Relaxed structures: MoIr3

Films of MoIr3 with (111) faces were cut to different thicknesses. Each has the bulk's composition, and bare surfaces. The in-plane lattice was held at the bulk's, and all atoms relaxed.

The (111) surface of MoIr3 (Pm-3m), 4.4 Å film, relaxed in PBEsol (VASP):
8
Lattice="5.4436 0 0 -2.7218 4.7143 0 0 0 15.2227" pbc="T T F"
Ir 0 1.621 6.57
Mo 2.722 1.571 6.581
Ir -1.318 3.904 6.57
Ir 1.318 3.904 6.57
Mo 0 3.143 8.642
Ir 1.404 0.81 8.652
Ir 4.04 0.81 8.652
Ir 2.722 3.094 8.652

The (111) surface of MoIr3 (Pm-3m), 6.7 Å film, relaxed in PBEsol (VASP):
12
Lattice="5.4436 0 0 -2.7218 4.7143 0 0 0 17.4453" pbc="T T F"
Mo 2.722 1.571 6.543
Ir 0 1.611 6.571
Ir -1.327 3.909 6.571
Ir 1.327 3.909 6.571
Ir 1.361 0.786 8.723
Ir 4.083 0.786 8.723
Mo 0 3.143 8.723
Ir 2.722 3.143 8.723
Mo 0 0 10.902
Ir -1.327 2.377 10.875
Ir 1.327 2.377 10.875
Ir 0 4.675 10.875

The (111) surface of MoIr3 (Pm-3m), 8.9 Å film, relaxed in PBEsol (VASP):
16
Lattice="5.4436 0 0 -2.7218 4.7143 0 0 0 19.668" pbc="T T F"
Ir 0 1.599 6.552
Mo 2.722 1.571 6.576
Ir -1.337 3.915 6.552
Ir 1.337 3.915 6.552
Mo 0 3.143 8.593
Ir 1.362 0.786 8.735
Ir 4.082 0.786 8.735
Ir 2.722 3.142 8.735
Ir 2.722 0.001 10.933
Ir 1.362 2.357 10.933
Ir 4.082 2.357 10.933
Mo 0 0 11.075
Ir 0 1.544 13.116
Mo 2.722 1.571 13.092
Ir -1.385 3.942 13.116
Ir 1.385 3.942 13.116

The (111) surface of MoIr3 (Pm-3m), 11.1 Å film, relaxed in PBEsol (VASP):
20
Lattice="5.4436 0 0 -2.7218 4.7143 0 0 0 21.8907" pbc="T T F"
Mo 2.722 1.571 6.549
Ir 0 1.604 6.558
Ir -1.333 3.912 6.558
Ir 1.333 3.912 6.558
Mo 0 3.143 8.628
Ir 1.362 0.786 8.737
Ir 4.081 0.786 8.737
Ir 2.722 3.141 8.737
Mo 0 0 10.945
Ir 2.722 0 10.945
Ir -1.361 2.357 10.945
Ir 1.361 2.357 10.945
Ir 0 1.573 13.154
Ir -1.36 3.928 13.154
Ir 1.36 3.928 13.154
Mo 2.722 1.571 13.263
Ir 1.389 0.802 15.333
Ir 4.055 0.802 15.333
Mo 0 3.143 15.341
Ir 2.722 3.11 15.333
